Relaxed structures: In2NP

Films of In2NP with (110) faces were cut to different thicknesses. Each has the bulk's composition, and bare surfaces. Indices refer to the conventional cell of the ordered crystal (Pmc21). The in-plane lattice was held at the bulk's, and all atoms relaxed.

In2NP (Pmc21), relaxed in PBEsol:
{"group": "Pmc2_1", "cell": {"a": 3.829, "b": 6.646, "c": 6.265}, "sites": [["In", "2a", 0, 0.3643, 0.9667], ["In", "2b", 0.5, 0.1977, 0.5285], ["N", "2a", 0, 0.3426, 0.6206], ["P", "2b", 0.5, 0.1736, 0.1242]]}

The (110) surface of In2NP (Pmc21), 6.6 Å film, relaxed in PBEsol:
16
Lattice="6.2652 0 0 0 7.6706 0 0 0 17.6301" pbc="T T F"
P 3.831 1.973 6.043
In 6.109 2.189 6.94
N 3.979 5.723 7.011
In 6.001 5.596 7.266
In 3.003 3.904 7.466
In 3.428 7.661 7.585
P 0.883 0.083 7.728
N 0.834 3.858 7.788
N 3.967 7.636 9.842
P 4.015 3.741 9.902
In 0.295 3.834 10.045
In 6.135 7.591 10.164
In 2.869 5.899 10.364
N 0.846 5.772 10.619
In 2.977 1.635 10.69
P 0.699 1.851 11.587

The (110) surface of In2NP (Pmc21), 10.0 Å film, relaxed in PBEsol:
24
Lattice="6.2652 0 0 0 7.6706 0 0 0 20.9484" pbc="T T F"
P 3.814 1.907 6.131
N 3.892 5.768 6.884
In 5.911 5.599 7.041
In 6.062 2.173 7.072
In 2.97 3.939 7.409
N 0.797 3.939 7.727
P 0.866 7.665 7.704
In 3.412 7.634 7.769
P 3.971 3.825 9.794
In 0.26 4.016 9.921
N 3.985 7.617 9.943
In 6.163 7.504 10.084
In 3.03 5.903 10.865
In 3.392 1.72 11.027
N 0.852 5.79 11.005
P 0.838 1.91 11.154
N 3.93 1.796 13.221
P 3.999 5.742 13.244
In 0.279 5.773 13.179
In 6.103 1.797 13.54
In 2.778 0.137 13.907
In 2.93 3.563 13.876
N 0.76 7.638 14.064
P 0.681 3.829 14.817

The (110) surface of In2NP (Pmc21), 13.3 Å film, relaxed in PBEsol:
32
Lattice="6.2652 0 0 0 7.6706 0 0 0 24.2667" pbc="T T F"
P 3.776 1.934 6.125
N 3.856 5.783 6.941
In 6.02 2.203 7.077
In 5.873 5.595 7.068
In 2.938 3.944 7.443
P 0.844 0.011 7.621
In 3.384 0.003 7.785
N 0.766 3.948 7.784
P 3.947 3.788 9.822
N 3.963 7.658 9.949
In 0.22 4.025 9.977
In 6.135 7.517 9.989
In 3.03 5.909 10.822
N 0.849 5.846 10.97
P 0.86 1.858 11.113
In 3.41 1.722 11.163
In 0.277 5.926 13.103
P 3.992 5.789 13.154
N 3.982 1.801 13.297
In 6.163 1.738 13.445
In 3.002 0.131 14.277
In 3.352 3.623 14.289
N 0.831 7.661 14.318
P 0.814 3.859 14.445
N 3.898 3.7 16.482
In 0.251 7.645 16.482
P 3.976 7.637 16.645
In 6.07 3.704 16.823
In 2.741 2.053 17.198
In 2.888 5.445 17.19
N 0.724 1.865 17.326
P 0.644 5.714 18.141

The (110) surface of In2NP (Pmc21), 16.6 Å film, relaxed in PBEsol:
40
Lattice="6.2652 0 0 0 7.6706 0 0 0 27.585" pbc="T T F"
P 3.76 1.936 6.134
N 3.831 5.799 6.933
In 5.999 2.21 7.098
In 5.848 5.605 7.053
In 2.915 3.958 7.43
P 0.822 0.011 7.631
In 3.363 0.011 7.802
N 0.745 3.965 7.78
P 3.93 3.811 9.803
N 3.943 0 9.971
In 0.199 4.057 9.973
In 6.111 7.509 9.998
In 3.017 5.914 10.842
N 0.834 5.857 11.012
P 0.855 1.875 11.054
In 3.399 1.76 11.168
In 0.248 5.935 13.148
P 3.977 5.752 13.169
N 3.97 1.842 13.297
In 6.14 1.751 13.358
In 3.007 0.138 14.227
N 0.837 0.047 14.288
In 3.381 3.624 14.437
P 0.844 3.808 14.416
In 0.267 0.129 16.417
P 3.987 0.014 16.531
N 3.966 3.703 16.573
In 6.15 3.646 16.743
N 0.81 1.889 17.614
In 2.978 2.051 17.587
In 3.332 5.503 17.612
P 0.798 5.749 17.782
In 0.23 1.878 19.782
N 3.877 5.595 19.805
P 3.955 1.878 19.954
In 6.047 5.602 20.155
In 2.716 3.955 20.532
In 2.867 7.35 20.487
N 0.698 3.76 20.652
P 0.627 7.623 21.451
